Relaxed structures: Y2IrPd3

In Y2IrPd3, every Ir atom was replaced by Co or Pt. Each began in the structure of Y2IrPd3, and the atoms and the lattice relaxed within its symmetry.

Y2CoPd3 (R-3m), spin-polarized, relaxed in PBEsol:
{"group": "R-3m", "cell": {"a": 5.344, "c": 12.578}, "sites": [["Co", "3a", 0, 0, 0], ["Pd", "9d", 0, 0.5, 0.5], ["Y", "6c", 0, 0, 0.3723]]}

Y2PtPd3 (R-3m), relaxed in PBEsol:
{"group": "R-3m", "cell": {"a": 5.338, "c": 13.248}, "sites": [["Pd", "9d", 0, 0.5, 0.5], ["Pt", "3a", 0, 0, 0], ["Y", "6c", 0, 0, 0.3747]]}
